Relaxed structures: Mo4Ru3Ni3

In Mo4Ru3Ni3, every Ru atom was replaced by Co, Cu, Rh or Ir. Each began in the structure of Mo4Ru3Ni3, and the atoms and the lattice relaxed within its symmetry.

Mo4Ru3Ni3 (P3m1), unstable to distortion according to a learned potential, relaxed in r2SCAN (VASP):
{"group": "P3m1", "cell": {"a": 2.704, "c": 21.668}, "sites": [["Mo", "1a", 0, 0, 0.0488], ["Mo", "1a", 0, 0, 0.4358], ["Mo", "1a", 0, 0, 0.6665], ["Mo", "1b", "1/3", "2/3", 0.5511], ["Ni", "1a", 0, 0, 0.2425], ["Ni", "1b", "1/3", "2/3", 0.7639], ["Ni", "1b", "1/3", "2/3", 0.95], ["Ru", "1a", 0, 0, 0.8571], ["Ru", "1b", "1/3", "2/3", 0.1473], ["Ru", "1b", "1/3", "2/3", 0.3371]]}

Mo4Ir3Ni3 (P3m1), spin-polarized, unstable to distortion according to a learned potential, relaxed in r2SCAN (VASP) (doubtful):
{"group": "P3m1", "cell": {"a": 2.715, "c": 21.875}, "sites": [["Ir", "1a", 0, 0, 0.8565], ["Ir", "1b", "1/3", "2/3", 0.1462], ["Ir", "1b", "1/3", "2/3", 0.3384], ["Mo", "1a", 0, 0, 0.0472], ["Mo", "1a", 0, 0, 0.4378], ["Mo", "1a", 0, 0, 0.6661], ["Mo", "1b", "1/3", "2/3", 0.5521], ["Ni", "1a", 0, 0, 0.2427], ["Ni", "1b", "1/3", "2/3", 0.7618], ["Ni", "1b", "1/3", "2/3", 0.9513]]}

Mo4Cu3Ni3 (P3m1), held on the lattice of Mo4Ru3Ni3, spin-polarized, relaxed in PBEsol (VASP):
{"group": "P3m1", "cell": {"a": 2.689, "c": 21.525}, "sites": [["Cu", "1a", 0, 0, 0.8573], ["Cu", "1b", "1/3", "2/3", 0.1493], ["Cu", "1b", "1/3", "2/3", 0.333], ["Mo", "1a", 0, 0, 0.0448], ["Mo", "1a", 0, 0, 0.4375], ["Mo", "1a", 0, 0, 0.6692], ["Mo", "1b", "1/3", "2/3", 0.5528], ["Ni", "1a", 0, 0, 0.2412], ["Ni", "1b", "1/3", "2/3", 0.7645], ["Ni", "1b", "1/3", "2/3", 0.9504]]}
